Computed properties of RuPtCoNi2Al3 (R3m)

This crystal was modelled from Ru2CoNi2Al3 (R3m; itself made from RuNiAl2 by substitution) by making a 1 + 1 superlattice of Ru and Pt (0001) planes ({111} on the underlying cubic axes).

Method
We optimised the atoms and lattice with plane-wave PBEsol in our DFT code, keeping the symmetry. We then ran the hybrid HSE06 (our DFT code) on the result. For comparison we relaxed it with the machine-learned potential MACE-MPA-0.

Computing times, on virtual CPUs of a shared AMD EPYC server
Method | k-points | One run
PBEsol (our DFT code) | 10×10×10 | 2.6 min on 1 CPU
r2SCAN (VASP) | 10×10×10 | not given
MS0 (VASP) | 10×10×10 | not given
HSE06 (our DFT code) | 10×10×10 | 2.4 min on 16 CPUs
HISS (our DFT code) | 10×10×10 | 2.1 min on 16 CPUs
MACE-MPA-0 | n/a | under 1 s on 1 CPU
PBEsol+DMFT (w2dynamics) | 10×10×10 | not given
One run is the wall time to compute the 8-atom cell from scratch, at fixed geometry with those k-points, plus any analysis of its bands, orbitals and charges, which differs between methods. DMFT's k-points and times are for primitive cells, which can have fewer atoms, and one run covers its bands and all the iterations of its loop.

A machine-learned potential finds that this structure, once disturbed, distorts and gains at least 17 meV per atom. HSE06 tends to make a metal's bands too wide and its moments too large, so a GGA is often nearer to measurement. Bulk RuPtCoNi2Al3 (1 + 1 superlattice) was computed with parallel spins. At its relaxed geometry under PBEsol, one antiparallel start ends within 15 meV per magnetic atom, so the true order is left open.

Structure
The crystal is trigonal (R3m). Its primitive cell in fractional coordinates:
a, b, c = 4.117, 4.117, 7.196 Å; α, β, γ = 106.62°, 73.38°, 120°
Al 0.372 0.628 0.884
Al 0.1286 0.8714 0.6142
Al 0.6215 0.3785 0.1355
Co 0.8785 0.1215 0.3644
Ni 0.0012 0.9988 0.9963
Ni 0.4991 0.5009 0.5026
Pt 0.7504 0.2496 0.7488
Ru 0.2486 0.7514 0.2542

Properties
Method | Formation energy (eV/atom) | Spin moment per atom (μB) | Volume per atom (Å³) | Bulk modulus (GPa)
PBEsol | −0.520 | 0.22 | 12.46 | n/a
HSE06 | n/a | 0.52 | n/a | n/a
MACE-MPA-0 | −0.529 | n/a | 12.88 | 184

It has no band gap in PBEsol, and the states at the Fermi level are mainly Co d and Ni d. It has none in HSE06 or HISS either. Dynamical mean-field theory (PBEsol+DMFT in w2dynamics; U = 7.3 eV and J = 0.88 eV on Co d; U = 8.5 eV and J = 0.93 eV on Ni d; U = 4.7 eV and J = 0.62 eV on Ru d) describes the paramagnet at 600 K. Such results depend on U and J. The paramagnet is a metal whose quasiparticles are damped, so its mass enhancement is rough. It has a mass enhancement of 3.2 and unscreened d moments of up to 1.3 μB.

Stability
At 0 K, MACE-MPA-0 finds no imaginary vibration in a supercell of 32 atoms.